Relaxed structures: Y2O3

Films of Y2O3 with (0001) faces were cut to different thicknesses. Each has the bulk's composition, and bare surfaces. The in-plane lattice was held at the bulk's, and all atoms relaxed.

Y2O3 (R-3c), relaxed in PBE:
{"group": "R-3c", "cell": {"a": 5.805, "c": 15.193}, "sites": [["O", "18e", 0, 0.2933, 0.75], ["Y", "12c", 0, 0, 0.1419]]}

Y2O3 (R-3c), relaxed in r2SCAN+rVV10:
{"group": "R-3c", "cell": {"a": 5.775, "c": 14.998}, "sites": [["O", "18e", 0, 0.2924, 0.25], ["Y", "12c", 0, 0, 0.1414]]}

The (0001) surface of Y2O3 (R-3c), 5.1 Å film, relaxed in PBE:
10
Lattice="5.8046 0 0 -2.9023 5.0269 0 0 0 17.3126" pbc="T T F"
Y 0 3.351 6.787
O 3.886 0.028 7.433
O 0.984 1.648 7.433
O 3.837 3.351 7.433
Y 0 0 8.656
Y 2.902 1.676 8.656
O 1.919 0.028 9.88
O 4.821 1.648 9.88
O 1.967 3.351 9.88
Y 0 3.351 10.525

The (0001) surface of Y2O3 (R-3c), 5.1 Å film, relaxed in r2SCAN+rVV10:
10
Lattice="5.778 0 0 -2.889 5.0039 0 0 0 17.3126" pbc="T T F"
Y 0 3.336 6.798
O 3.869 0.03 7.443
O 0.98 1.638 7.443
O 3.817 3.336 7.443
Y 0 0 8.656
Y 2.889 1.668 8.656
O 1.909 0.03 9.87
O 4.798 1.638 9.87
O 1.961 3.336 9.87
Y 0 3.336 10.514

The (0001) surface of Y2O3 (R-3c), 7.6 Å film, relaxed in PBE:
15
Lattice="5.8046 0 0 -2.9023 5.0269 0 0 0 19.8448" pbc="T T F"
Y 0 3.351 6.967
O 3.84 0.119 7.405
O 1.085 1.642 7.405
O 3.781 3.266 7.405
Y 0 0 8.353
Y 2.902 1.676 8.812
O 1.776 0 9.922
O -0.888 1.538 9.922
O 2.014 3.489 9.922
Y 0 3.351 11.033
Y 0 0 11.492
O 0.879 1.761 12.44
O -1.817 3.385 12.44
O 0.938 4.908 12.44
Y 2.902 1.676 12.878

The (0001) surface of Y2O3 (R-3c), 7.6 Å film, relaxed in r2SCAN+rVV10:
15
Lattice="5.778 0 0 -2.889 5.0039 0 0 0 19.8448" pbc="T T F"
Y 0 3.336 7.019
O 3.826 0.129 7.427
O 1.088 1.627 7.427
O 3.754 3.249 7.427
Y 0 0 8.368
Y 2.889 1.668 8.819
O 1.77 0 9.922
O -0.885 1.533 9.922
O 2.004 3.471 9.922
Y 0 3.336 11.026
Y 0 0 11.477
O 0.865 1.755 12.418
O -1.801 3.377 12.418
O 0.937 4.875 12.418
Y 2.889 1.668 12.826

The (0001) surface of Y2O3 (R-3c), 10.1 Å film, relaxed in PBE:
20
Lattice="5.8046 0 0 -2.9023 5.0269 0 0 0 22.377" pbc="T T F"
Y 0 3.351 6.842
O 3.813 0.095 7.402
O 1.078 1.678 7.402
O 3.816 3.254 7.402
Y 0 0 8.341
Y 2.902 1.676 8.842
O 1.736 0.002 9.899
O 4.935 1.503 9.899
O 2.036 3.522 9.899
Y 0 3.351 10.821
Y 0 0 11.556
O 0.87 1.849 12.478
O -1.736 3.349 12.478
O 0.866 4.856 12.478
Y 2.902 1.676 13.535
Y 0 3.351 14.036
O 1.989 0.097 14.975
O 4.726 1.674 14.975
O 1.992 3.256 14.975
Y 0 0 15.535

The (0001) surface of Y2O3 (R-3c), 10.1 Å film, relaxed in r2SCAN+rVV10:
20
Lattice="5.778 0 0 -2.889 5.0039 0 0 0 22.377" pbc="T T F"
Y 0 3.336 6.892
O 3.793 0.103 7.441
O 1.082 1.667 7.441
O 3.792 3.234 7.441
Y 0 0 8.365
Y 2.889 1.668 8.873
O 1.725 0 9.912
O -0.862 1.494 9.912
O 2.027 3.51 9.912
Y 0 3.336 10.827
Y 0 0 11.55
O 0.862 1.842 12.465
O -1.725 3.336 12.465
O 0.862 4.83 12.465
Y 2.889 1.668 13.504
Y 0 3.336 14.012
O 1.986 0.102 14.936
O 4.696 1.669 14.936
O 1.985 3.233 14.936
Y 0 0 15.485
